Crystal record: Pt3Si7 (Im-3m)

Pt3Si7 was derived from Pt3Ga7 (Im-3m) by replacing Ga by Si.

How was it computed?
The geometry is from LDA (VASP, 450 eV cutoff) under symmetry constraints. Values from the machine-learned potential SevenNet-0 and PBE (GPAW) follow a separate relaxation.

Computing times, on virtual CPUs of a shared server
Method | k-points | One run
LDA (VASP) | 5×5×5 | not given
PBE (GPAW) | 5×5×5 | 2.5 min on 4 CPUs
r2SCAN (GPAW) | 5×5×5 | 15 min on 8 CPUs
SevenNet-0 | n/a | under 1 s on 1 CPU
One run is the wall time to compute the 20-atom cell from scratch, at fixed geometry with those k-points, plus any analysis of its bands, orbitals and charges, which differs between methods.

A machine-learned potential finds that this structure, once disturbed, distorts and gains at least 87 meV per atom. The density of states is a broadened average over interpolated bands, and can be 20% or more from the value at the Fermi level itself.

What does the calculation predict?
Property | Method and value
Formation energy (eV/atom) | LDA gives −0.257, SevenNet-0 gives −0.230, PBE gives −0.160
Volume per atom (Å³) | LDA gives 15.54, SevenNet-0 gives 15.82, PBE gives 16.19
Density of states within 0.4 eV of E_F (states/eV per atom) | LDA gives 0.30, PBE gives 0.31

It has no band gap in LDA, and the states at the Fermi level are mainly Pt d, Si p and Si s.

What is known of its stability?
At 0 K, SevenNet-0 finds it unstable, with imaginary vibration at the zone centre (down to 40i cm⁻¹).

Where are the atoms?
The crystal is cubic (Im-3m). Its primitive cell in extended XYZ format, in Å:
20
Lattice="-4.2673 4.2673 4.2673 4.2673 -4.2673 4.2673 4.2673 4.2673 -4.2673" pbc="T T T"
Si 0 4.267 2.134
Si 0 2.134 4.267
Si 2.134 4.267 0
Si 4.267 2.134 0
Si 4.267 0 2.134
Si 2.134 0 4.267
Si 1.451 1.451 -1.451
Si 1.451 -1.451 1.451
Si -1.451 1.451 1.451
Si 2.816 2.816 2.816
Si 2.816 2.816 -2.816
Si 2.816 -2.816 2.816
Si -2.816 2.816 2.816
Si 1.451 1.451 1.451
Pt 0 0 5.79
Pt 0 2.744 0
Pt 2.744 0 0
Pt 0 0 2.744
Pt 0 5.79 0
Pt 5.79 0 0